MgCd2Co3O6 (Cm)

MgCd2Co3O6 was built from MgCd2Zn3O6 (Cm; itself made from ZnO by substitution) by replacing Zn by Co.

How was it computed?
Quantum ESPRESSO relaxed the cell in PBE, with GBRV 1.5 ultrasoft PBE pseudopotentials, cutoffs of 45 Ry for the orbitals and 360 Ry for the density, and Gaussian smearing of 0.1 eV. A copy was also relaxed with the machine-learned potential PET-OMat-S.

Computing times, on virtual CPUs of a shared server
Method | k-points | One run
PBE (Quantum ESPRESSO) | 9×9×4 | 5.2 min on 16 CPUs
PET-OMat-S | n/a | under 1 s on 1 CPU
One run is the wall time to compute the 12-atom cell from scratch, at fixed geometry with those k-points, plus any analysis of its bands, orbitals and charges, which differs between methods.

PBE often misses the gap of magnetic compounds like this one. The spins were started parallel, and another order may lie lower.

Where are the atoms?
{"space_group": "Cm (No. 8)", "abc_angstrom": [12.208, 3.361, 8.08], "angles": [90, 104.63, 90], "sites": [["O", "2a", 0.2625, 0, 0.4635], ["O", "2a", 0.9879, 0, 0.3671], ["O", "2a", 0.9359, 0, 0.7399], ["O", "2a", 0.6458, 0, 0.6818], ["O", "2a", 0.5955, 0, 0.0301], ["O", "2a", 0.3142, 0, 0.9848], ["Mg", "2a", 0.0591, 0, 0.6131], ["Co", "2a", 0.7813, 0, 0.5921], ["Co", "2a", 0.7269, 0, 0.9226], ["Co", "2a", 0.4417, 0, 0.8731], ["Cd", "2a", 0.3738, 0, 0.2747], ["Cd", "2a", 0.1148, 0, 0.218]]}

What does the calculation predict?
Property | Method and value
Formation energy (eV/atom) | PBE gives −1.040
Spin moment per atom (μB) | PBE gives 0.76
Volume per atom (Å³) | PBE gives 13.37, PET-OMat-S gives 13.73
Bulk modulus (GPa) | PET-OMat-S gives 111

It has no band gap in PBE, and the states at the Fermi level are mainly Co d.

What is known of its stability?
At 0 K, PET-OMat-S finds no imaginary vibration in a supercell of 24 atoms.